Relaxed structures: ZrMoS4

In ZrMoS4, every Mo atom was replaced by Hf, W or Re. Each began in the structure of ZrMoS4, and the atoms and the lattice relaxed within its symmetry.

ZrHfS4 (P-6m2), relaxed in PBE+D3(BJ) (GPAW):
{"group": "P-6m2", "cell": {"a": 3.523, "c": 11.987}, "sites": [["Hf", "1d", "1/3", "2/3", 0.5], ["S", "2h", "1/3", "2/3", 0.131], ["S", "2i", "2/3", "1/3", 0.3698], ["Zr", "1e", "2/3", "1/3", 0]]}

ZrHfS4 (P-6m2), held on the lattice of ZrMoS4, relaxed in PBE+D3(BJ) (GPAW):
{"group": "P-6m2", "cell": {"a": 3.334, "c": 12.0}, "sites": [["Hf", "1d", "1/3", "2/3", 0.5], ["S", "2h", "1/3", "2/3", 0.1353], ["S", "2i", "2/3", "1/3", 0.3657], ["Zr", "1e", "2/3", "1/3", 0]]}
